Relaxed structures: Sr3LiPd3

Shear strain was applied to Sr3LiPd3 between [010] and [100]. The strain is the decrease of the right angle between them, in hundredths of a radian. Indices refer to the conventional cell of the ordered crystal (Cmcm). Only the atoms relaxed in the strained cells.

Sr3LiPd3 (Cmcm), relaxed in HSE12s:
{"group": "Cmcm", "cell": {"a": 4.373, "b": 11.285, "c": 14.704}, "sites": [["Li", "4a", 0, 0, 0], ["Pd", "4c", 0, 0.289, 0.25], ["Pd", "8f", 0, 0.4254, 0.0837], ["Sr", "4c", 0, 0.0121, 0.75], ["Sr", "8f", 0, 0.2877, 0.6053]]}

Sr3LiPd3 (Cmcm), +1.8% shear strain between [010] and [100], relaxed in r2SCAN:
{"group": "P2_1/m", "cell": {"a": 4.404, "b": 14.473, "c": 5.952, "beta": 110.68}, "sites": [["Li", "2a", 0, 0, 0], ["Pd", "2e", 0.296, 0.25, 0.5904], ["Pd", "4f", 0.4273, 0.0836, 0.8536], ["Sr", "2e", 0.0062, 0.75, 0.0141], ["Sr", "4f", 0.2849, 0.6053, 0.5707]]}

Sr3LiPd3 (Cmcm), +1.8% shear strain between [010] and [100], relaxed in PBEsol:
{"group": "P2_1/m", "cell": {"a": 4.363, "b": 14.257, "c": 5.882, "beta": 110.73}, "sites": [["Li", "2a", 0, 0, 0], ["Pd", "2e", 0.2984, 0.25, 0.5944], ["Pd", "4f", 0.4282, 0.0839, 0.855], ["Sr", "2e", 0.003, 0.75, 0.0078], ["Sr", "4f", 0.2832, 0.6053, 0.5681]]}

Sr3LiPd3 (Cmcm), +1.8% shear strain between [010] and [100], relaxed in HSE06:
{"group": "P2_1/m", "cell": {"a": 4.389, "b": 14.636, "c": 6.004, "beta": 110.41}, "sites": [["Li", "2a", 0, 0, 0], ["Pd", "2e", 0.2934, 0.25, 0.5845], ["Pd", "4f", 0.4268, 0.0836, 0.8524], ["Sr", "2e", 0.0083, 0.75, 0.019], ["Sr", "4f", 0.2859, 0.6052, 0.5727]]}

Sr3LiPd3 (Cmcm), +3.6% shear strain between [010] and [100], relaxed in r2SCAN:
{"group": "P2_1/m", "cell": {"a": 4.404, "b": 14.473, "c": 5.915, "beta": 109.78}, "sites": [["Li", "2a", 0, 0, 0], ["Pd", "2e", 0.2967, 0.25, 0.59], ["Pd", "4f", 0.4279, 0.0836, 0.8538], ["Sr", "2e", 0.0054, 0.75, 0.0141], ["Sr", "4f", 0.2845, 0.6053, 0.5707]]}

Sr3LiPd3 (Cmcm), +3.6% shear strain between [010] and [100], relaxed in PBEsol:
{"group": "P2_1/m", "cell": {"a": 4.363, "b": 14.257, "c": 5.846, "beta": 109.83}, "sites": [["Li", "2a", 0, 0, 0], ["Pd", "2e", 0.2994, 0.25, 0.5942], ["Pd", "4f", 0.429, 0.0839, 0.8552], ["Sr", "2e", 0.0021, 0.75, 0.0078], ["Sr", "4f", 0.2823, 0.6053, 0.5681]]}

Sr3LiPd3 (Cmcm), +3.6% shear strain between [010] and [100], relaxed in HSE06:
{"group": "P2_1/m", "cell": {"a": 4.39, "b": 14.636, "c": 5.967, "beta": 109.5}, "sites": [["Li", "2a", 0, 0, 0], ["Pd", "2e", 0.2943, 0.25, 0.5841], ["Pd", "4f", 0.4275, 0.0836, 0.8526], ["Sr", "2e", 0.0071, 0.75, 0.019], ["Sr", "4f", 0.2854, 0.6052, 0.5728]]}

Sr3LiPd3 (Cmcm), +5.4% shear strain between [010] and [100], relaxed in r2SCAN:
{"group": "P2_1/m", "cell": {"a": 4.405, "b": 14.473, "c": 5.879, "beta": 108.88}, "sites": [["Li", "2a", 0, 0, 0], ["Pd", "2e", 0.2973, 0.25, 0.5895], ["Pd", "4f", 0.4286, 0.0836, 0.8542], ["Sr", "2e", 0.0045, 0.75, 0.0141], ["Sr", "4f", 0.284, 0.6053, 0.5708]]}

Sr3LiPd3 (Cmcm), +5.4% shear strain between [010] and [100], relaxed in PBEsol:
{"group": "P2_1/m", "cell": {"a": 4.364, "b": 14.257, "c": 5.81, "beta": 108.93}, "sites": [["Li", "2a", 0, 0, 0], ["Pd", "2e", 0.3004, 0.25, 0.5937], ["Pd", "4f", 0.4298, 0.0839, 0.8556], ["Sr", "2e", 0.0011, 0.75, 0.0077], ["Sr", "4f", 0.2814, 0.6053, 0.5681]]}

Sr3LiPd3 (Cmcm), +5.4% shear strain between [010] and [100], relaxed in HSE06:
{"group": "P2_1/m", "cell": {"a": 4.391, "b": 14.636, "c": 5.931, "beta": 108.6}, "sites": [["Li", "2a", 0, 0, 0], ["Pd", "2e", 0.2951, 0.25, 0.5835], ["Pd", "4f", 0.4282, 0.0837, 0.853], ["Sr", "2e", 0.006, 0.75, 0.019], ["Sr", "4f", 0.2849, 0.6052, 0.5728]]}

Sr3LiPd3 (Cmcm), +5.4% shear strain between [010] and [100], relaxed in HSE12s:
{"group": "P2_1/m", "cell": {"a": 4.375, "b": 14.703, "c": 5.942, "beta": 108.48}, "sites": [["Li", "2a", 0, 0, 0], ["Pd", "2e", 0.2919, 0.25, 0.5769], ["Pd", "4f", 0.4277, 0.0838, 0.8516], ["Sr", "2e", 0.0082, 0.75, 0.0242], ["Sr", "4f", 0.2864, 0.6052, 0.5754]]}
